Relaxed structures: CuSiO3

The amount of Sn in CuSiO3 was varied, by putting it in place of one Si atom in cells of 40 and 20 atoms. In each cell the atoms and the lattice relaxed.

CuSiO3 (Pmma), spin-polarized, not the ground state, relaxed in LDA (VASP):
{"group": "Pmma", "cell": {"a": 8.314, "b": 2.823, "c": 4.666}, "sites": [["Cu", "2a", 0, 0, 0], ["O", "2e", 0.25, 0, 0.6022], ["O", "4j", 0.0882, 0.5, 0.2206], ["Si", "2f", 0.25, 0.5, 0.4153]]}

Sn substituting for Si in CuSiO3 (Pmma), 12.5% Sn, spin-polarized, not the ground state, relaxed in r2SCAN+rVV10 (our DFT code):
{"group": "Amm2", "cell": {"a": 8.312, "b": 11.486, "c": 9.53}, "sites": [["Cu", "8f", 0.2508, 0.1266, 0.3733], ["Cu", "8f", 0.254, 0.1253, 0.8722], ["O", "4c", 0.1596, 0, 0.4768], ["O", "4c", 0.1866, 0, 0.9852], ["O", "4c", 0.3383, 0, 0.7583], ["O", "4c", 0.3383, 0, 0.2625], ["O", "4d", 0, 0.1188, 0.6687], ["O", "4d", 0, 0.1516, 0.2001], ["O", "4e", 0.5, 0.1254, 0.078], ["O", "4e", 0.5, 0.1258, 0.5757], ["O", "8f", 0.1603, 0.249, 0.9857], ["O", "8f", 0.3399, 0.2499, 0.7637], ["Si", "2a", 0, 0, 0.574], ["Si", "2b", 0.5, 0, 0.1659], ["Si", "2b", 0.5, 0, 0.6644], ["Si", "4d", 0, 0.2429, 0.5826], ["Si", "4e", 0.5, 0.2499, 0.667], ["Sn", "2a", 0, 0, 0.1061]]}

Sn substituting for Si in CuSiO3 (Pmma), 12.5% Sn, spin-polarized, not the ground state, relaxed in rVV10 (our DFT code):
{"group": "Amm2", "cell": {"a": 8.463, "b": 11.67, "c": 9.719}, "sites": [["Cu", "8f", 0.2507, 0.1265, 0.373], ["Cu", "8f", 0.2542, 0.1253, 0.8722], ["O", "4c", 0.1596, 0, 0.4758], ["O", "4c", 0.1901, 0, 0.9859], ["O", "4c", 0.3382, 0, 0.759], ["O", "4c", 0.3386, 0, 0.2633], ["O", "4d", 0, 0.1186, 0.6642], ["O", "4d", 0, 0.1524, 0.1964], ["O", "4e", 0.5, 0.1254, 0.0823], ["O", "4e", 0.5, 0.1258, 0.5802], ["O", "8f", 0.1601, 0.2492, 0.9846], ["O", "8f", 0.34, 0.2499, 0.7645], ["Si", "2a", 0, 0, 0.5711], ["Si", "2b", 0.5, 0, 0.1685], ["Si", "2b", 0.5, 0, 0.667], ["Si", "4d", 0, 0.2427, 0.5798], ["Si", "4e", 0.5, 0.2499, 0.6698], ["Sn", "2a", 0, 0, 0.1032]]}

Sn substituting for Si in CuSiO3 (Pmma), 25% Sn, spin-polarized, not the ground state, relaxed in r2SCAN+rVV10 (our DFT code):
{"group": "Amm2", "cell": {"a": 8.215, "b": 5.829, "c": 9.628}, "sites": [["Cu", "8f", 0.2557, 0.2491, 0.2452], ["O", "4c", 0.1596, 0, 0.3588], ["O", "4c", 0.1944, 0, 0.8578], ["O", "4c", 0.3367, 0, 0.1342], ["O", "4c", 0.3376, 0, 0.6328], ["O", "4d", 0, 0.214, 0.5712], ["O", "4e", 0.5, 0.2497, 0.4521], ["Si", "2a", 0, 0, 0.46], ["Si", "2b", 0.5, 0, 0.0373], ["Si", "2b", 0.5, 0, 0.5384], ["Sn", "2a", 0, 0, 0.9701]]}

Sn substituting for Si in CuSiO3 (Pmma), 25% Sn, spin-polarized, not the ground state, relaxed in rVV10 (our DFT code):
{"group": "Amm2", "cell": {"a": 8.388, "b": 5.924, "c": 9.801}, "sites": [["Cu", "8f", 0.256, 0.2489, 0.245], ["O", "4c", 0.159, 0, 0.3575], ["O", "4c", 0.1975, 0, 0.8582], ["O", "4c", 0.3374, 0, 0.1351], ["O", "4c", 0.3378, 0, 0.6331], ["O", "4d", 0, 0.2131, 0.5674], ["O", "4e", 0.5, 0.2498, 0.4561], ["Si", "2a", 0, 0, 0.4571], ["Si", "2b", 0.5, 0, 0.0401], ["Si", "2b", 0.5, 0, 0.5409], ["Sn", "2a", 0, 0, 0.9668]]}

Sn substituting for Si in CuSiO3 (Pmma), 25% Sn, spin-polarized, not the ground state, relaxed in LDA (VASP):
{"group": "Amm2", "cell": {"a": 7.823, "b": 5.83, "c": 9.706}, "sites": [["Cu", "8f", 0.254, 0.2486, 0.2444], ["O", "4c", 0.1675, 0, 0.3609], ["O", "4c", 0.2032, 0, 0.8588], ["O", "4c", 0.3273, 0, 0.1305], ["O", "4c", 0.3297, 0, 0.6319], ["O", "4d", 0, 0.2133, 0.5741], ["O", "4e", 0.5, 0.2484, 0.4513], ["Si", "2a", 0, 0, 0.4631], ["Si", "2b", 0.5, 0, 0.0331], ["Si", "2b", 0.5, 0, 0.5363], ["Sn", "2a", 0, 0, 0.9747]]}
